Relaxed structures: GeSi3C3Sn

The amount of N in GeSi3C3Sn was varied, by putting it in place of one C atom (next to 4 Si) in cells of 32 and 16 atoms. In each cell the atoms and the lattice relaxed.

GeSi3C3Sn (P3m1), relaxed in RPBE+D3 (GPAW):
{"group": "P3m1", "cell": {"a": 3.395, "c": 11.496}, "sites": [["C", "1a", 0, 0, 0.0216], ["C", "1b", "1/3", "2/3", 0.2331], ["C", "1c", "2/3", "1/3", 0.7548], ["Ge", "1a", 0, 0, 0.5008], ["Si", "1a", 0, 0, 0.1842], ["Si", "1a", 0, 0, 0.7084], ["Si", "1b", "1/3", "2/3", 0.3995], ["Sn", "1c", "2/3", "1/3", 0.9496]]}

N substituting for C (next to 4 Si) in GeSi3C3Sn (P3m1), 8.33% N, relaxed in r2SCAN (VASP):
{"group": "P3m1", "cell": {"a": 6.772, "c": 11.362}, "sites": [["C", "1b", "1/3", "2/3", 0.0226], ["C", "1c", "2/3", "1/3", 0.7518], ["C", "3d", 0.1666, 0.3332, 0.7546], ["C", "3d", 0.3333, 0.1667, 0.023], ["C", "3d", 0.5006, 0.0012, 0.2355], ["Ge", "1b", "1/3", "2/3", 0.4995], ["Ge", "3d", 0.3262, 0.1631, 0.4981], ["N", "1a", 0, 0, 0.2315], ["Si", "1a", 0, 0, 0.3914], ["Si", "1b", "1/3", "2/3", 0.1854], ["Si", "1b", "1/3", "2/3", 0.7077], ["Si", "3d", 0.3325, 0.1662, 0.7067], ["Si", "3d", 0.3446, 0.1723, 0.1851], ["Si", "3d", 0.5011, 0.0022, 0.4026], ["Sn", "1c", "2/3", "1/3", 0.9495], ["Sn", "3d", 0.1666, 0.3331, 0.9506]]}

N substituting for C (next to 4 Si) in GeSi3C3Sn (P3m1), 8.33% N, relaxed in LDA (VASP):
{"group": "P3m1", "cell": {"a": 6.711, "c": 11.296}, "sites": [["C", "1b", "1/3", "2/3", 0.0222], ["C", "1c", "2/3", "1/3", 0.7523], ["C", "3d", 0.1666, 0.3332, 0.7551], ["C", "3d", 0.3332, 0.1666, 0.0223], ["C", "3d", 0.5004, 0.0008, 0.2348], ["Ge", "1b", "1/3", "2/3", 0.5006], ["Ge", "3d", 0.3254, 0.1627, 0.4993], ["N", "1a", 0, 0, 0.2294], ["Si", "1a", 0, 0, 0.39], ["Si", "1b", "1/3", "2/3", 0.1858], ["Si", "1b", "1/3", "2/3", 0.7087], ["Si", "3d", 0.3322, 0.1661, 0.7079], ["Si", "3d", 0.3437, 0.1719, 0.185], ["Si", "3d", 0.5012, 0.0025, 0.402], ["Sn", "1c", "2/3", "1/3", 0.9493], ["Sn", "3d", 0.1667, 0.3333, 0.9502]]}

N substituting for C (next to 4 Si) in GeSi3C3Sn (P3m1), 8.33% N, relaxed in PBE (CP2K):
{"group": "P3m1", "cell": {"a": 6.823, "c": 11.461}, "sites": [["C", "1b", "1/3", "2/3", 0.0236], ["C", "1c", "2/3", "1/3", 0.7513], ["C", "3d", 0.1666, 0.3333, 0.7546], ["C", "3d", 0.3337, 0.1668, 0.0236], ["C", "3d", 0.501, 0.0019, 0.235], ["Ge", "1b", "1/3", "2/3", 0.4985], ["Ge", "3d", 0.3253, 0.1626, 0.4977], ["N", "1a", 0, 0, 0.2303], ["Si", "1a", 0, 0, 0.3896], ["Si", "1b", "1/3", "2/3", 0.1859], ["Si", "1b", "1/3", "2/3", 0.7082], ["Si", "3d", 0.3325, 0.1663, 0.7074], ["Si", "3d", 0.3463, 0.1732, 0.185], ["Si", "3d", 0.5015, 0.003, 0.4015], ["Sn", "1c", "2/3", "1/3", 0.9504], ["Sn", "3d", 0.1666, 0.3331, 0.9519]]}

N substituting for C (next to 4 Si) in GeSi3C3Sn (P3m1), 16.7% N, relaxed in r2SCAN (VASP):
16
Lattice="3.4095 0 0 -1.7048 2.9527 0 0 0 22.4996" pbc="T T T"
C 0 0 0.338
Si 0 0 2.188
N 0 1.968 2.606
Si 0 1.968 4.4
Ge 0 0 5.493
Si 0 0 7.881
C 1.705 0.984 8.423
Sn 1.705 0.984 10.651
C 0 0 11.462
Si 0 0 13.316
C 0 1.968 13.886
Si 0 1.968 15.787
Ge 0 0 16.896
Si 0 0 19.261
C 1.705 0.984 19.793
Sn 1.705 0.984 22.036

N substituting for C (next to 4 Si) in GeSi3C3Sn (P3m1), 16.7% N, relaxed in LDA (VASP):
16
Lattice="3.3769 0 0 -1.6885 2.9245 0 0 0 22.3827" pbc="T T T"
C 0 0 0.326
Si 0 0 2.169
N 0 1.95 2.581
Si 0 1.95 4.374
Ge 0 0 5.487
Si 0 0 7.861
C 1.688 0.975 8.385
Sn 1.688 0.975 10.594
C 0 0 11.397
Si 0 0 13.248
C 0 1.95 13.803
Si 0 1.95 15.695
Ge 0 0 16.82
Si 0 0 19.17
C 1.688 0.975 19.692
Sn 1.688 0.975 21.91

N substituting for C (next to 4 Si) in GeSi3C3Sn (P3m1), 16.7% N, relaxed in RPBE+D3 (GPAW):
16
Lattice="3.4289 0 0 -1.7145 2.9695 0 0 0 22.6807" pbc="T T T"
C 0 0 0.339
Si 0 0 2.206
N 0 1.98 2.605
Si 0 1.98 4.418
Ge 0 0 5.547
Si 0 0 7.958
C 1.714 0.99 8.498
Sn 1.714 0.99 10.738
C 0 0 11.553
Si 0 0 13.423
C 0 1.98 13.985
Si 0 1.98 15.9
Ge 0 0 17.042
Si 0 0 19.431
C 1.714 0.99 19.962
Sn 1.714 0.99 22.216

N substituting for C (next to 4 Si) in GeSi3C3Sn (P3m1), 16.7% N, relaxed in PBE (CP2K):
16
Lattice="3.4347 0 0 -1.7174 2.9746 0 0 0 22.7209" pbc="T T T"
C 0 0 0.344
Si 0 0 2.202
N 0 1.983 2.623
Si 0 1.983 4.436
Ge 0 0 5.552
Si 0 0 7.974
C 1.717 0.992 8.511
Sn 1.717 0.992 10.772
C 0 0 11.587
Si 0 0 13.449
C 0 1.983 14.016
Si 0 1.983 15.925
Ge 0 0 17.052
Si 0 0 19.45
C 1.717 0.992 19.979
Sn 1.717 0.992 22.258
